Computed properties of SrAg2GeS2Se2 (C2)

The starting structure is a calculated one from the Open Quantum Materials Database.

How was it computed?
The geometry is from r2SCAN (our DFT code, 500 eV cutoff) under symmetry constraints. Values from the hybrid HSE06 (our DFT code) and PBEsol (our DFT code) follow a separate relaxation.

Computing times, on virtual CPUs of a shared AMD EPYC server
Method | k-points | One run
r2SCAN (our DFT code) | 7×7×7 | 4.1 min on 1 CPU
PBEsol (our DFT code) | 7×7×7 | 2.2 min on 1 CPU
r2SCAN+rVV10 (our DFT code) | 7×7×7 | 72 s on 2 CPUs
TASK (GPAW) | 7×7×7 | not given
DD-RSH-CAM (our DFT code) | 4×4×4 | 85 s on 2 CPUs
HSE06 (our DFT code) | 7×7×7 | 82 s on 12 CPUs
One run is the wall time to compute the 8-atom cell from scratch, at fixed geometry with those k-points, plus any analysis of its bands, orbitals and charges, which differs between methods. One run of DD-RSH-CAM (our DFT code) leaves out the run for its permittivity.

The formation energy's elemental references include the S8 molecule.

Where are the atoms?
{"space_group": "C2 (No. 5)", "abc_angstrom": [10.479, 6.946, 7.124], "angles": [90, 131.69, 90], "sites": [["S", "4c", 0.1679, 0.3093, 0.4851], ["Ge", "2b", 0, 0.4909, 0.5], ["Se", "4c", 0.3346, 0.1911, 0.1411], ["Sr", "2a", 0, 0.0017, 0], ["Ag", "4c", 0.3071, 0.496, 0.3235]]}

Ge has 2 S at 2.22 and 2 Se at 2.36 Å.

What does the calculation predict?
Band gap (eV): r2SCAN gives 0.60, HSE06 gives 1.11, PBEsol gives 0.05
Formation energy (eV/atom): r2SCAN gives −0.846, HSE06 gives −0.819, PBEsol gives −0.707
Volume per atom (Å³): r2SCAN gives 24.20, HSE06 gives 24.53, PBEsol gives 23.20
Harmonic-mean electron mass (m_e): r2SCAN gives 0.238, HSE06 gives 0.222
Harmonic-mean hole mass (m_e): r2SCAN gives 0.39, HSE06 gives 0.38

In r2SCAN the valence edge is mainly Se p, S p and Ag d. TASK in the program GPAW disagrees on the harmonic-mean electron mass, giving 0.519 m_e. The hybrid DD-RSH-CAM in our DFT code disagrees on the band gap, giving 1.50 eV.

What is known of its stability?
At 0 K, r2SCAN finds no imaginary vibration at the zone centre.